Relaxed structures: In2PSb

Films of In2PSb with (11-20) faces were cut to different thicknesses. Each has the bulk's composition, and bare surfaces. Indices refer to the conventional cell of the ordered crystal (R3m). On the cubic axes of the simpler crystal in which P and Sb aren't told apart, (11-20) is of the type {110}. The in-plane lattice was held at the bulk's, and all atoms relaxed.

The (11-20) surface of In2PSb (R3m), 4.4 Å film, relaxed in PBEsol (Quantum ESPRESSO):
8
Lattice="7.6156 0.0005 0 -2.5115 7.1457 0 0 0 15.1894" pbc="T T F"
Sb 1.095 4.602 6.013
P 6.147 1.031 6.446
In -1.119 3.396 7.272
In 1.553 7.05 7.312
In 2.809 3.477 7.877
In -2.374 6.969 7.917
P 4.891 4.604 8.743
Sb 2.351 1.029 9.177

The (11-20) surface of In2PSb (R3m), 6.6 Å film, relaxed in PBEsol (Quantum ESPRESSO):
12
Lattice="7.6156 0.0005 0 -2.5115 7.1457 0 0 0 17.3787" pbc="T T F"
Sb 1.327 4.382 6.089
P 6.358 0.924 6.417
In 1.584 7.058 6.833
In -1.165 3.398 6.985
In 7.277 0.089 8.689
Sb 2.337 1.027 8.689
In 2.423 3.846 8.689
P 4.913 4.604 8.689
In -1.165 3.398 10.393
In 1.584 7.058 10.546
P 6.358 0.924 10.961
Sb 1.327 4.382 11.29

The (11-20) surface of In2PSb (R3m), 8.8 Å film, relaxed in PBEsol (Quantum ESPRESSO):
16
Lattice="7.6156 0.0005 0 -2.5115 7.1457 0 0 0 19.5681" pbc="T T F"
Sb 1.287 4.42 5.939
P 6.354 0.918 6.511
In 1.609 6.99 6.993
In -1.059 3.381 7.13
In 2.557 3.741 8.377
In 7.36 0.021 8.674
P 4.965 4.558 8.731
Sb 2.408 0.983 8.851
Sb 1.152 4.556 10.717
P 6.221 0.985 10.837
In 6.104 3.593 10.894
In 3.813 0.168 11.191
In -2.315 6.954 12.438
In 2.864 3.417 12.575
P 5.099 4.491 13.057
Sb 2.543 0.847 13.629
